Relaxed structures: Ta2N

In Ta2N, one N atom in 9 (site 2 of 2) was replaced by O or S. All runs used one cell of 27 atoms, in which the atoms and the lattice relaxed.

O substituting for N (site 2 of 2) in Ta2N (P-31m), 1 in 9, relaxed in r2SCAN:
{"group": "R32", "cell": {"a": 9.157, "c": 14.848}, "sites": [["N", "6c", 0, 0, 0.3332], ["N", "9d", 0, 0.3328, 0], ["N", "9e", 0, 0.6668, 0.5], ["O", "3a", 0, 0, 0], ["Ta", "18f", 0.1065, 0.5553, 0.7517], ["Ta", "18f", 0.1103, 0.5551, 0.4175], ["Ta", "18f", 0.1109, 0.5554, 0.0842]]}

O substituting for N (site 2 of 2) in Ta2N (P-31m), 1 in 9, relaxed in PBEsol:
{"group": "R32", "cell": {"a": 9.112, "c": 14.785}, "sites": [["N", "6c", 0, 0, 0.1669], ["N", "9d", 0, 0.6667, 0], ["N", "9e", 0, 0.333, 0.5], ["O", "3b", 0, 0, 0.5], ["Ta", "18f", 0.1068, 0.5551, 0.2516], ["Ta", "18f", 0.1103, 0.5552, 0.9174], ["Ta", "18f", 0.1109, 0.5556, 0.584]]}

S substituting for N (site 2 of 2) in Ta2N (P-31m), 1 in 9, relaxed in r2SCAN:
{"group": "R32", "cell": {"a": 9.266, "c": 14.919}, "sites": [["N", "6c", 0, 0, 0.3319], ["N", "9d", 0, 0.3364, 0], ["N", "9e", 0, 0.6669, 0.5], ["S", "3a", 0, 0, 0], ["Ta", "18f", 0.0946, 0.5391, 0.7564], ["Ta", "18f", 0.1071, 0.8856, 0.4153], ["Ta", "18f", 0.1091, 0.8872, 0.7512]]}

S substituting for N (site 2 of 2) in Ta2N (P-31m), 1 in 9, relaxed in PBEsol:
{"group": "R32", "cell": {"a": 9.219, "c": 14.857}, "sites": [["N", "6c", 0, 0, 0.1681], ["N", "9d", 0, 0.6669, 0], ["N", "9e", 0, 0.3365, 0.5], ["S", "3b", 0, 0, 0.5], ["Ta", "18f", 0.0947, 0.5399, 0.2562], ["Ta", "18f", 0.1074, 0.8859, 0.9153], ["Ta", "18f", 0.1094, 0.8873, 0.2509]]}
